Relaxed structures: TlHCl2

In TlHCl2, every Tl atom was replaced by K or In. Each began in the structure of TlHCl2, and the atoms and the lattice relaxed within its symmetry.

TlHCl2 (R-3m), relaxed in PBEsol (VASP):
{"group": "R-3m", "cell": {"a": 4.925, "c": 18.017}, "sites": [["Cl", "6c", 0, 0, 0.4137], ["H", "3b", 0, 0, 0.5], ["Tl", "3a", 0, 0, 0]]}

TlHCl2 (R-3m), relaxed in LDA (our DFT code):
{"group": "R-3m", "cell": {"a": 4.786, "c": 17.884}, "sites": [["Cl", "6c", 0, 0, 0.4132], ["H", "3b", 0, 0, 0.5], ["Tl", "3a", 0, 0, 0]]}

TlHCl2 (R-3m), relaxed in BEEF-vdW (VASP):
{"group": "R-3m", "cell": {"a": 5.115, "c": 18.695}, "sites": [["Cl", "6c", 0, 0, 0.4168], ["H", "3b", 0, 0, 0.5], ["Tl", "3a", 0, 0, 0]]}

KHCl2 (R-3m), relaxed in LDA (our DFT code):
{"group": "R-3m", "cell": {"a": 4.706, "c": 17.442}, "sites": [["Cl", "6c", 0, 0, 0.4111], ["H", "3b", 0, 0, 0.5], ["K", "3a", 0, 0, 0]]}

InHCl2 (R-3m), unstable to distortion according to a learned potential, relaxed in r2SCAN (our DFT code):
{"group": "R-3m", "cell": {"a": 5.01, "c": 17.956}, "sites": [["Cl", "6c", 0, 0, 0.4135], ["H", "3b", 0, 0, 0.5], ["In", "3a", 0, 0, 0]]}

InHCl2 (R-3m), unstable to distortion according to a learned potential, relaxed in PBEsol (VASP):
{"group": "R-3m", "cell": {"a": 4.897, "c": 17.994}, "sites": [["Cl", "6c", 0, 0, 0.4135], ["H", "3b", 0, 0, 0.5], ["In", "3a", 0, 0, 0]]}

InHCl2 (R-3m), unstable to distortion according to a learned potential, relaxed in LDA (our DFT code):
{"group": "R-3m", "cell": {"a": 4.779, "c": 17.795}, "sites": [["Cl", "6c", 0, 0, 0.4127], ["H", "3b", 0, 0, 0.5], ["In", "3a", 0, 0, 0]]}

InHCl2 (R-3m), unstable to distortion according to a learned potential, relaxed in BEEF-vdW (VASP):
{"group": "R-3m", "cell": {"a": 5.111, "c": 18.476}, "sites": [["Cl", "6c", 0, 0, 0.4158], ["H", "3b", 0, 0, 0.5], ["In", "3a", 0, 0, 0]]}

KHCl2 (R-3m), held on the lattice of TlHCl2, relaxed in r2SCAN (our DFT code):
{"group": "R-3m", "cell": {"a": 5.011, "c": 18.124}, "sites": [["Cl", "6c", 0, 0, 0.414], ["H", "3b", 0, 0, 0.5], ["K", "3a", 0, 0, 0]]}

KHCl2 (R-3m), held on the lattice of TlHCl2, relaxed in PBEsol (VASP):
{"group": "R-3m", "cell": {"a": 4.925, "c": 18.018}, "sites": [["Cl", "6c", 0, 0, 0.4135], ["H", "3b", 0, 0, 0.5], ["K", "3a", 0, 0, 0]]}

KHCl2 (R-3m), held on the lattice of TlHCl2, relaxed in LDA (our DFT code):
{"group": "R-3m", "cell": {"a": 4.786, "c": 17.884}, "sites": [["Cl", "6c", 0, 0, 0.4128], ["H", "3b", 0, 0, 0.5], ["K", "3a", 0, 0, 0]]}

KHCl2 (R-3m), held on the lattice of TlHCl2, relaxed in BEEF-vdW (VASP):
{"group": "R-3m", "cell": {"a": 5.115, "c": 18.705}, "sites": [["Cl", "6c", 0, 0, 0.4163], ["H", "3b", 0, 0, 0.5], ["K", "3a", 0, 0, 0]]}
